Relaxed structures: HfZrTi2O8

One point defect at a time was put into HfZrTi2O8: O vacancy (site 3 of 8); Zr-on-Ti antisite (site 1 of 2). The perfect cell has 24 atoms. Its lattice was held, and the atoms relaxed.

A neutral O vacancy (site 3 of 8) in HfZrTi2O8 (Pm), 24-atom cell, relaxed in PBEsol:
23
Lattice="3.8504 -6.1242 0 3.8504 6.1242 0 3.8504 0.0036 9.3379" pbc="T T T"
O 3.85 -4.558 0.085
Ti 3.85 -0.006 0.941
Ti 7.701 0.002 0.955
O 1.948 -0.205 1.343
O 5.753 -0.205 1.343
O 3.85 0.235 2.885
O 7.701 0.244 2.889
Zr 1.935 -0.004 3.511
Zr 5.765 -0.004 3.511
O 5.748 -1.657 4.493
O 5.803 4.467 4.493
O 5.824 -4.712 4.871
O 5.727 1.412 4.871
Hf 5.791 -3.054 5.849
Hf 5.76 3.07 5.848
O 7.701 -2.742 6.433
O 7.701 3.206 6.431
O 5.798 -3.049 7.991
O 5.753 3.075 7.991
Ti 7.701 -3.037 8.396
Ti 7.701 3.067 8.382
O 7.701 1.444 9.227
O 7.701 4.57 9.336

A neutral Zr-on-Ti antisite (site 1 of 2) in HfZrTi2O8 (Pm), 24-atom cell, relaxed in PBEsol:
24
Lattice="3.8504 -6.1242 0 3.8504 6.1242 0 3.8504 0.0036 9.3379" pbc="T T T"
O 3.85 1.827 0.199
O 3.85 -4.445 0.296
Ti 7.701 0.071 1.026
Ti 3.85 0.236 1.014
O 1.933 -0.024 1.424
O 5.768 -0.024 1.424
O 7.701 0.074 2.975
O 3.85 0.278 2.986
Zr 1.938 -0.146 3.548
Zr 5.763 -0.146 3.548
O 5.722 -1.93 4.28
O 5.829 4.194 4.28
O 5.714 -4.975 5.025
O 5.838 1.149 5.025
Hf 5.754 -3.204 5.757
Hf 5.798 2.92 5.757
O 7.701 -2.91 6.292
O 7.701 3.294 6.333
O 5.724 -3.133 7.878
O 5.827 2.991 7.878
Ti 7.701 3.213 8.337
Zr 7.701 -2.905 8.406
O 7.701 -1.144 9.193
O 7.701 4.784 9.175
